Computed properties of Nd2InAl (P4/mmm)

Nd2InAl was derived from La2InGa (P4/mmm) by replacing La by Nd, then replacing Ga by Al.

We optimised the atoms and lattice with plane-wave PBEsol in VASP, keeping the symmetry. We then ran the hybrid HSE06 (our DFT code) and LDA+U+SOC (VASP; U = 6 eV on Nd f) on the result.

Computing times, on virtual CPUs of a shared AMD EPYC server
Method | k-points | One run
PBEsol (VASP) | 10×10×5 | not given
LDA+U+SOC (VASP) | 10×10×5 | not given
r2SCAN (VASP) | 10×10×5 | not given
HSE06 (our DFT code) | 8×8×4 | 2.1 min on 6 CPUs
HISS (our DFT code) | 8×8×4 | 4.2 min on 6 CPUs
One run is the wall time to compute the 4-atom cell from scratch, at fixed geometry with those k-points, plus any analysis of its bands, orbitals and charges, which differs between methods.

PBEsol: Without U the 4f levels lie too near the Fermi level. HSE06: An open 4f shell can settle in one of several states, which need not be the lowest. LDA+U+SOC: An open 4f shell can settle in one of several states; the spins' axis needn't be the easy one; the orbital moments and any gap depend on which of an open shell's states the run finds, which needn't be the lowest. HSE06 tends to make a metal's bands too wide and its moments too large, so a GGA is often nearer to measurement. The density of states is a broadened average over interpolated bands, and can be 20% or more from the value at the Fermi level itself. Bulk Nd2InAl was computed with parallel spins. At its relaxed geometry under PBEsol, the lower of two antiparallel starts ends within 15 meV per magnetic atom, so the true order is left open.

The crystal is tetragonal (P4/mmm). Its primitive cell in POSCAR format:
Nd2InAl
1.0
3.7137 0 0
0 3.7137 0
0 0 7.5435
Al In Nd
1 1 2
Direct
0.5 0.5 0.5
0.5 0.5 0
0 0 0.2655
0 0 0.7345

Formation energy (eV/atom): PBEsol gives −0.429
Spin moment per atom (μB): PBEsol gives 1.79, HSE06 gives 1.55, LDA+U+SOC gives 2.05
Volume per atom (Å³): PBEsol gives 26.01
Density of states at E_F (states/eV per atom): PBEsol gives 2.54, HSE06 gives 0.31, LDA+U+SOC gives 2.24

It has no band gap in PBEsol, and the states at the Fermi level are mainly Nd f. It has none in HSE06 or HISS either. All-electron LDA in the program FLEUR disagrees on the density of states at E_F, giving 5.42 states/eV per atom. PBEsol in our DFT code has no result, as it didn't converge within the allowed steps. PBEsol+U in our DFT code has no result, as its relaxation didn't settle in 14 steps.